Relaxed structures: GaAlO3

A uniaxial stress strained GaAlO3 along [001]. Positive strain is tensile. Indices refer to the conventional cell of the ordered crystal (Cm). The atoms and the rest of the lattice relaxed, so that the only stress is the imposed one.

GaAlO3 (Cm), -0.8% uniaxial strain along [001], relaxed in PBEsol:
{"group": "Cm", "cell": {"a": 12.116, "b": 2.98, "c": 5.675, "beta": 103.54}, "sites": [["Al", "2a", 0.0914, 0, 0.7962], ["Al", "2a", 0.1589, 0.5, 0.3143], ["Ga", "2a", 0.3418, 0, 0.6829], ["Ga", "2a", 0.4127, 0.5, 0.2065], ["O", "2a", 0.0016, 0.5, 0.2613], ["O", "2a", 0.0085, 0.5, 0.7476], ["O", "2a", 0.16, 0, 0.1083], ["O", "2a", 0.1697, 0, 0.561], ["O", "2a", 0.3224, 0.5, 0.4303], ["O", "2a", 0.3329, 0.5, 0.8917]]}

GaAlO3 (Cm), +0.8% uniaxial strain along [001], relaxed in PBEsol:
{"group": "Cm", "cell": {"a": 12.014, "b": 2.981, "c": 5.766, "beta": 104.08}, "sites": [["Al", "2a", 0.3418, 0, 0.6849], ["Al", "2a", 0.4058, 0.5, 0.2014], ["Ga", "2a", 0.0902, 0, 0.7961], ["Ga", "2a", 0.1573, 0.5, 0.3178], ["O", "2a", 0.0003, 0.5, 0.7404], ["O", "2a", 0.168, 0, 0.1109], ["O", "2a", 0.1769, 0, 0.5682], ["O", "2a", 0.3308, 0.5, 0.44], ["O", "2a", 0.3394, 0.5, 0.8894], ["O", "2a", 0.4896, 0, 0.2509]]}

GaAlO3 (Cm), +1.6% uniaxial strain along [001], relaxed in PBEsol:
{"group": "Cm", "cell": {"a": 11.962, "b": 2.981, "c": 5.812, "beta": 104.33}, "sites": [["Al", "2a", 0.3421, 0, 0.6845], ["Al", "2a", 0.4044, 0.5, 0.2002], ["Ga", "2a", 0.0916, 0, 0.7974], ["Ga", "2a", 0.1569, 0.5, 0.3181], ["O", "2a", 0.0012, 0.5, 0.7413], ["O", "2a", 0.1686, 0, 0.1121], ["O", "2a", 0.1765, 0, 0.5674], ["O", "2a", 0.331, 0.5, 0.4406], ["O", "2a", 0.339, 0.5, 0.8884], ["O", "2a", 0.4887, 0, 0.2501]]}

GaAlO3 (Cm), +1.6% uniaxial strain along [001], other dimensions held, relaxed in PBEsol:
{"group": "Cm", "cell": {"a": 12.077, "b": 2.981, "c": 5.812, "beta": 104.02}, "sites": [["Al", "2a", 0.0943, 0, 0.7991], ["Al", "2a", 0.1578, 0.5, 0.3155], ["Ga", "2a", 0.3429, 0, 0.6815], ["Ga", "2a", 0.4095, 0.5, 0.2034], ["O", "2a", 0.0107, 0.5, 0.7488], ["O", "2a", 0.1596, 0, 0.1107], ["O", "2a", 0.1695, 0, 0.5609], ["O", "2a", 0.3228, 0.5, 0.4309], ["O", "2a", 0.3333, 0.5, 0.8888], ["O", "2a", 0.4995, 0, 0.2604]]}
